Relaxed structures: MgSn2HgSe4

The Mg and Sn atoms of MgSn2HgSe4 were arranged in different patterns on the sites that they share. All patterns used one cell of 16 atoms with 6 of these sites, and the atoms and the lattice relaxed.

MgSn2HgSe4 (P2/m), relaxed in r2SCAN (VASP):
{"group": "P2/m", "cell": {"a": 7.096, "b": 4.098, "c": 7.273, "beta": 110.51}, "sites": [["Hg", "1f", 0, 0.5, 0.5], ["Mg", "1a", 0, 0, 0], ["Se", "2m", 0.2394, 0, 0.7589], ["Se", "2n", 0.2349, 0.5, 0.2263], ["Sn", "1e", 0.5, 0.5, 0], ["Sn", "1g", 0.5, 0, 0.5]]}

MgSn2HgSe4 (Cmmm), relaxed in r2SCAN (VASP):
{"group": "Cmmm", "cell": {"a": 8.282, "b": 11.618, "c": 4.105}, "sites": [["Hg", "2d", 0, 0, 0.5], ["Mg", "2c", 0, 0.5, 0.5], ["Se", "4g", 0.2321, 0.5, 0], ["Se", "4j", 0, 0.2599, 0.5], ["Sn", "4e", 0.25, 0.25, 0]]}

MgSn2HgSe4 (Cmmm), relaxed in PBEsol (VASP):
{"group": "Cmmm", "cell": {"a": 8.199, "b": 11.518, "c": 4.069}, "sites": [["Hg", "2c", 0, 0.5, 0.5], ["Mg", "2d", 0, 0, 0.5], ["Se", "4g", 0.2353, 0, 0], ["Se", "4j", 0, 0.2416, 0.5], ["Sn", "4e", 0.25, 0.25, 0]]}

MgSn2HgSe4 (Imma), Imma order with 62% unlike pairs, unstable to distortion according to a learned potential, relaxed in PBEsol (VASP):
{"group": "Imma", "cell": {"a": 8.177, "b": 11.605, "c": 8.12}, "sites": [["Hg", "4d", 0.25, 0.25, 0.75], ["Mg", "4a", 0, 0, 0], ["Se", "4e", 0, 0.25, 0.5025], ["Se", "4e", 0, 0.25, 0.9981], ["Se", "8g", 0.25, 0.0004, 0.25], ["Sn", "4b", 0, 0, 0.5], ["Sn", "4c", 0.25, 0.25, 0.25]]}

MgSn2HgSe4 (Imma), Imma order with 46% unlike pairs, relaxed in r2SCAN (VASP):
{"group": "Imma", "cell": {"a": 8.149, "b": 8.224, "c": 11.826}, "sites": [["Hg", "4a", 0, 0, 0], ["Mg", "4d", 0.25, 0.25, 0.75], ["Se", "8h", 0, 0.0198, 0.7459], ["Se", "8i", 0.2489, 0.25, 0.9912], ["Sn", "4b", 0, 0, 0.5], ["Sn", "4c", 0.25, 0.25, 0.25]]}

MgSn2HgSe4 (Imma), Imma order with 46% unlike pairs, relaxed in PBEsol (VASP):
{"group": "Imma", "cell": {"a": 8.093, "b": 8.152, "c": 11.677}, "sites": [["Hg", "4a", 0, 0, 0], ["Mg", "4d", 0.25, 0.25, 0.75], ["Se", "8h", 0, 0.0185, 0.7475], ["Se", "8i", 0.2476, 0.25, 0.9914], ["Sn", "4b", 0, 0, 0.5], ["Sn", "4c", 0.25, 0.25, 0.25]]}
